Relaxed structures: CaZnF4

Films of CaZnF4 with (001) faces were cut to different thicknesses. Each has the bulk's composition, and bare surfaces. The in-plane lattice was held at the bulk's, and all atoms relaxed.

CaZnF4 (I41/a), relaxed in PBE (VASP):
{"group": "I4_1/a", "origin": 2, "cell": {"a": 5.351, "c": 11.225}, "sites": [["Ca", "4b", 0, 0.25, 0.625], ["F", "16f", 0.1759, 0.014, 0.7879], ["Zn", "4a", 0, 0.25, 0.125]]}

The (001) surface of CaZnF4 (I41/a), 5.6 Å film, relaxed in PBE (VASP):
12
Lattice="5.3487 0 0 0 5.3487 0 0 0 17.7447" pbc="T T F"
F 4.222 1.282 6.546
F 1.127 4.067 6.546
Zn 0 2.674 7.235
Ca 2.674 0 7.61
F 1.432 1.762 8.269
F 3.917 3.587 8.269
F 3.917 0.913 9.476
F 1.432 4.436 9.476
Ca 2.674 2.674 10.135
Zn 0 0 10.51
F 1.127 1.393 11.199
F 4.222 3.956 11.199

The (001) surface of CaZnF4 (I41/a), 8.4 Å film, relaxed in PBE (VASP):
18
Lattice="5.3487 0 0 0 5.3487 0 0 0 20.5484" pbc="T T F"
F 4.211 1.316 6.516
F 1.137 4.033 6.516
Zn 0 2.674 7.263
Ca 2.674 0 7.551
F 1.389 1.717 8.314
F 3.96 3.631 8.314
F 3.877 0.918 9.381
F 1.472 4.43 9.381
Zn 0 0 10.274
Ca 2.674 2.674 10.274
F 0.918 1.472 11.167
F 4.43 3.877 11.167
F 3.631 1.389 12.234
F 1.717 3.96 12.234
Ca 0 2.674 12.997
Zn 2.674 0 13.285
F 1.316 1.137 14.033
F 4.033 4.211 14.033

The (001) surface of CaZnF4 (I41/a), 11.2 Å film, relaxed in PBE (VASP):
24
Lattice="5.3487 0 0 0 5.3487 0 0 0 23.352" pbc="T T F"
F 4.209 1.322 6.505
F 1.14 4.027 6.505
Zn 0 2.674 7.26
Ca 2.674 0 7.541
F 1.389 1.719 8.316
F 3.96 3.63 8.316
F 3.891 0.916 9.356
F 1.458 4.433 9.356
Ca 2.674 2.674 10.249
Zn 0 0 10.28
F 0.94 1.435 11.214
F 4.408 3.914 11.214
F 3.615 1.435 12.138
F 1.734 3.914 12.138
Zn 2.674 0 13.072
Ca 0 2.674 13.103
F 1.217 0.916 13.996
F 4.132 4.433 13.996
F 4.063 1.719 15.036
F 1.286 3.63 15.036
Ca 0 0 15.811
Zn 2.674 2.674 16.092
F 1.534 1.322 16.847
F 3.814 4.027 16.847
